Relaxed structures: Li2InGaO4

Hydrostatic pressure was applied to Li2InGaO4. The atoms and the lattice relaxed at each pressure.

Li2InGaO4 (I-4), relaxed in LDA (GPAW):
{"group": "I-4", "cell": {"a": 4.5, "c": 9.137}, "sites": [["Ga", "2c", 0, 0.5, 0.25], ["In", "2b", 0, 0, 0.5], ["Li", "2a", 0, 0, 0], ["Li", "2d", 0, 0.5, 0.75], ["O", "8g", 0.2323, 0.2505, 0.1312]]}

Li2InGaO4 (I-4), at 3 GPa, relaxed in HSE06 (our DFT code):
{"group": "I-4", "cell": {"a": 4.477, "c": 9.124}, "sites": [["Ga", "2c", 0, 0.5, 0.25], ["In", "2b", 0, 0, 0.5], ["Li", "2a", 0, 0, 0], ["Li", "2d", 0, 0.5, 0.75], ["O", "8g", 0.2284, 0.2529, 0.1326]]}

Li2InGaO4 (I-4), at 3 GPa, relaxed in PBEsol (our DFT code):
{"group": "I-4", "cell": {"a": 4.47, "c": 9.11}, "sites": [["Ga", "2c", 0, 0.5, 0.25], ["In", "2b", 0, 0, 0.5], ["Li", "2a", 0, 0, 0], ["Li", "2d", 0, 0.5, 0.75], ["O", "8g", 0.228, 0.2489, 0.1328]]}

Li2InGaO4 (I-4), at 3 GPa, relaxed in r2SCAN (our DFT code):
{"group": "I-4", "cell": {"a": 4.467, "c": 9.123}, "sites": [["Ga", "2c", 0, 0.5, 0.25], ["In", "2b", 0, 0, 0.5], ["Li", "2a", 0, 0, 0], ["Li", "2d", 0, 0.5, 0.75], ["O", "8g", 0.2276, 0.2502, 0.1329]]}

Li2InGaO4 (I-4), at 3 GPa, relaxed in LDA (GPAW):
{"group": "I-4", "cell": {"a": 4.437, "c": 9.114}, "sites": [["Ga", "2c", 0, 0.5, 0.25], ["In", "2b", 0, 0, 0.5], ["Li", "2a", 0, 0, 0], ["Li", "2d", 0, 0.5, 0.75], ["O", "8g", 0.2323, 0.2459, 0.1313]]}

Li2InGaO4 (I-4), at 6 GPa, relaxed in HSE06 (our DFT code):
{"group": "I-4", "cell": {"a": 4.419, "c": 9.094}, "sites": [["Ga", "2c", 0, 0.5, 0.25], ["In", "2b", 0, 0, 0.5], ["Li", "2a", 0, 0, 0], ["Li", "2d", 0, 0.5, 0.75], ["O", "8g", 0.2283, 0.2486, 0.1326]]}

Li2InGaO4 (I-4), at 6 GPa, relaxed in PBEsol (our DFT code):
{"group": "I-4", "cell": {"a": 4.41, "c": 9.083}, "sites": [["Ga", "2c", 0, 0.5, 0.25], ["In", "2b", 0, 0, 0.5], ["Li", "2a", 0, 0, 0], ["Li", "2d", 0, 0.5, 0.75], ["O", "8g", 0.2279, 0.2446, 0.1329]]}

Li2InGaO4 (I-4), at 6 GPa, relaxed in r2SCAN (our DFT code):
{"group": "I-4", "cell": {"a": 4.41, "c": 9.094}, "sites": [["Ga", "2c", 0, 0.5, 0.25], ["In", "2b", 0, 0, 0.5], ["Li", "2a", 0, 0, 0], ["Li", "2d", 0, 0.5, 0.75], ["O", "8g", 0.2275, 0.2461, 0.133]]}

Li2InGaO4 (I-4), at 6 GPa, relaxed in LDA (GPAW):
{"group": "I-4", "cell": {"a": 4.381, "c": 9.098}, "sites": [["Ga", "2c", 0, 0.5, 0.25], ["In", "2b", 0, 0, 0.5], ["Li", "2a", 0, 0, 0], ["Li", "2d", 0, 0.5, 0.75], ["O", "8g", 0.2324, 0.2419, 0.1313]]}

Li2InGaO4 (I-4), at 12 GPa, relaxed in HSE06 (our DFT code):
{"group": "I-4", "cell": {"a": 4.321, "c": 9.049}, "sites": [["Ga", "2c", 0, 0.5, 0.25], ["In", "2b", 0, 0, 0.5], ["Li", "2a", 0, 0, 0], ["Li", "2d", 0, 0.5, 0.75], ["O", "8g", 0.2281, 0.2416, 0.1328]]}

Li2InGaO4 (I-4), at 12 GPa, relaxed in PBEsol (our DFT code):
{"group": "I-4", "cell": {"a": 4.309, "c": 9.045}, "sites": [["Ga", "2c", 0, 0.5, 0.25], ["In", "2b", 0, 0, 0.5], ["Li", "2a", 0, 0, 0], ["Li", "2d", 0, 0.5, 0.75], ["O", "8g", 0.2277, 0.2375, 0.133]]}

Li2InGaO4 (I-4), at 12 GPa, relaxed in r2SCAN (our DFT code):
{"group": "I-4", "cell": {"a": 4.314, "c": 9.051}, "sites": [["Ga", "2c", 0, 0.5, 0.25], ["In", "2b", 0, 0, 0.5], ["Li", "2a", 0, 0, 0], ["Li", "2d", 0, 0.5, 0.75], ["O", "8g", 0.2274, 0.2393, 0.1331]]}

Li2InGaO4 (I-4), at 12 GPa, relaxed in LDA (GPAW):
{"group": "I-4", "cell": {"a": 4.285, "c": 9.083}, "sites": [["Ga", "2c", 0, 0.5, 0.25], ["In", "2b", 0, 0, 0.5], ["Li", "2a", 0, 0, 0], ["Li", "2d", 0, 0.5, 0.75], ["O", "8g", 0.2324, 0.2353, 0.1313]]}
